Sr2TiRuO6 (P4/mcc)

Sr2TiRuO6 was built from Sr2TiRuO6 (I4/m; itself made from SrRuO3 by substitution) by rearranging the Ti and Ru atoms into a pattern of space group P4/mcc.

We optimised the atoms and lattice with plane-wave PBE in VASP, keeping the symmetry. For comparison we relaxed it with the machine-learned potential MACE-MPA-0.

Computing times, on virtual CPUs of a shared server
Method | k-points | One run
PBE (VASP) | 6×6×4 | 1.8 min on 8 CPUs
MACE-MPA-0 | n/a | under 1 s on 1 CPU
One run is the wall time to compute the 20-atom cell from scratch, at fixed geometry with those k-points, plus any analysis of its bands, orbitals and charges, which differs between methods.

The density of states is a broadened average over interpolated bands, and can be 20% or more from the value at the Fermi level itself.

The crystal is tetragonal (P4/mcc). Its primitive cell in extended XYZ format, in Å:
20
Lattice="-5.6097 0 0 0 -5.6097 0 0 0 7.786" pbc="T T T"
O -4.139 -1.323 3.893
O -1.307 -4.155 0
O -4.287 -4.155 3.893
O -1.455 -1.323 0
O -4.139 -4.303 0
O -1.307 -1.471 3.893
O -4.287 -1.471 0
O -1.455 -4.303 3.893
O -5.602 -0.008 1.947
O -2.797 -2.813 5.84
O -5.602 -0.008 5.84
O -2.797 -2.813 1.947
Ti -5.602 -0.008 0
Ti -5.602 -0.008 3.893
Ru -2.797 -2.813 3.893
Ru -2.797 -2.813 0
Sr -5.602 -2.813 1.947
Sr -2.797 -0.008 5.84
Sr -2.797 -0.008 1.947
Sr -5.602 -2.813 5.84

Property | PBE | MACE-MPA-0
Formation energy (eV/atom) | −2.498 | −2.609
Volume per atom (Å³) | 12.25 | 12.43
Density of states within 0.4 eV of E_F (states/eV per atom) | 0.38 | n/a

It has no band gap in PBE, and the states at the Fermi level are mainly Ru d and O p.

At 0 K, MACE-MPA-0 finds it unstable, with imaginary vibration at the zone centre (down to 71i cm⁻¹). In PBE another ordering, of space group I4/m, lies 7 meV/atom lower.